Tetragonal CsRbCd2P2 from first principles

CsRbCd2P2 was built from CsRbCd2As2 (P4mm) by replacing As by P.

VASP relaxed the cell in r2SCAN, with PBE PAW potentials (P, Rb_sv, Cd, Cs_sv), a 450 eV cutoff, Gaussian smearing of 0.1 eV. That geometry also served for G0W0@PBEsol (VASP).

Computing times, on virtual CPUs of a shared Intel Xeon server
Method | k-points | One run
r2SCAN (VASP) | 8×8×5 | 3.8 min on 1 CPU
r2SCAN+rVV10 (VASP) | 8×8×5 | 5.6 min on 1 CPU
MGGAC (VASP) | 8×8×5 | 3.7 min on 1 CPU
PBEsol0 (VASP) | 5×5×3 | 2.3 min on 16 CPUs
HSE06 (VASP) | 8×8×6 | 14 min on 16 CPUs
G0W0@PBEsol (VASP) | 3×3×2 | 6.9 min on 16 CPUs
evGW0@PBEsol (VASP) | 3×3×2 | 12 min on 16 CPUs
One run is the wall time to compute the 6-atom cell from scratch, at fixed geometry with those k-points, plus any analysis of its bands, orbitals and charges, which differs between methods. HSE06 (VASP) takes its exact exchange from every second k-point along each axis.

The G0W0@PBEsol gap is rough, as its basis and k-mesh aren't fully converged. The formation energy's elemental references include orthorhombic P. For the thermal conductivity, force constants were fitted to randomly displaced supercells, with k-meshes of their own, for the phonons' Boltzmann equation with three-phonon, four-phonon and isotope scattering. The crystal is perfect, ordered and at its 0 K volume, and conduction and scattering by electrons are left out. With r2SCAN or PBEsol, half of about 90 measured crystals came within a fifth and nine in ten within a factor of 2, not counting the softest and most anharmonic, for which no value is given. Heat that tunnels between modes is added, by Wigner's formula. Where no program gave Born charges under r2SCAN, PBEsol's were used, which in eleven tests changed a value by up to 4%. A random alloy can conduct several times less than an ordered one, and tens of times less if its masses differ widely. A learned potential lacks long-range dipole forces, and is typically 10 to 25% from DFT.

The crystal is tetragonal (P4mm). Its primitive cell in POSCAR format:
CsRbCd2P2
1.0
4.5455 0 0
0 4.5455 0
0 0 8.434
P Rb Cd Cs
2 1 2 1
Direct
0 0 0.4592
0.5 0.5 0.8214
0.5 0.5 0.3032
0.5 0 0.6419
0 0.5 0.6419
0 0 0.0031

At 0 K, r2SCAN finds no imaginary vibration at the zone centre.

Method | Band gap (eV) | Formation energy (eV/atom) | Volume per atom (Å³) | Mean lattice thermal conductivity at 300 K (W/(m K))
r2SCAN | 0.82 | −0.449 | 29.04 | 1.96
G0W0@PBEsol | 1.03 | n/a | n/a | n/a

In r2SCAN the gap is indirect; the valence edge is mainly P p; the conduction edge is mainly Cd s. The self-consistent evGW0@PBEsol in the program VASP gives a band gap of 1.09 eV. The hybrid PBEsol0 in the program VASP disagrees on the band gap, giving 1.74 eV. LDA in the program GPAW disagrees on the band gap, giving 0.33 eV.